Trigonal SrGeTe2 from first principles

This crystal was built from CaGeTe2 (R-3m) by replacing Ca by Sr.

We optimised the atoms and lattice with plane-wave r2SCAN in VASP, keeping the symmetry. We then ran the hybrid HSE06 (VASP) on the result.

Computing times, on virtual CPUs of a shared Intel Xeon server
Method | k-points | One run
r2SCAN (VASP) | 7×7×7 | not given
rSCAN (GPAW) | 7×7×7 | 6.6 min on 2 CPUs
TASK (GPAW) | 7×7×7 | 3.6 min on 2 CPUs
SCAN0 (VASP) | 4×4×4 | not given
HSE06 (VASP) | 4×4×4 | not given
One run is the wall time to compute the 4-atom cell from scratch, at fixed geometry with those k-points, plus any analysis of its bands, orbitals and charges, which differs between methods. Semilocal runs correct the energies, forces and stresses of HSE06 (VASP) for a coarse k-mesh, and a single run's time leaves them out.

Spin-orbit coupling is left out of the gap, though the crystal holds Te. A mobility here is the drift mobility that phonons alone allow, with no impurities, defects or alloy disorder; a Hall mobility can be 0.6 to 2 times that. It is from the Boltzmann equation at the r2SCAN geometry, with bands fitted to a separate HSE06 run and spin–orbit coupling added. The phonons and couplings are PBEsol's, as the program for them takes no meta-GGA. The phonons are adjusted to match the speeds of sound and zone-centre vibrations of r2SCAN (VASP), and PBEsol's permittivity is lowered by a rule tuned to measured ones. In tests with r2SCAN the mobility was 0.7 to 1.2 times the highest measured one for the purest crystals (Si, Ge, GaAs and InP). Across 33 crystals this ratio was typically 1.3, as it was with PBEsol, and between 0.8 and 5 in four cases out of five. A change of under about 10% can be numerical. The HSE06 k-mesh is coarse, which can put its gap about 0.05 eV off.

Property | r2SCAN | HSE06
Band gap (eV) | 1.77 | 2.03
Formation energy (eV/atom) | −0.922 | n/a
Volume per atom (Å³) | 32.42 | n/a
Electron mobility at 300 K (mean over directions), in cm²/(V s) | 93.6 | n/a

In r2SCAN the gap is indirect; the valence edge is mainly Te p; the conduction edge is mainly Ge p and Te s. SCAN0 typically makes a semiconductor's gap 0.7 eV too wide. The hybrid SCAN0 in the program VASP disagrees on the band gap, giving 2.82 eV. LDA in the program GPAW disagrees on the volume per atom, giving 30.02 Å³.

At 0 K, r2SCAN finds no imaginary vibration at the zone centre.

The crystal is trigonal (R-3m). Its primitive cell in fractional coordinates:
a, b, c = 4.485, 4.485, 7.882 Å; α, β, γ = 106.53°, 106.53°, 60°
Sr 0 0 0
Ge 0.5 0.5 0.5
Te 0.2405 0.2405 0.7215
Te 0.7595 0.7595 0.2785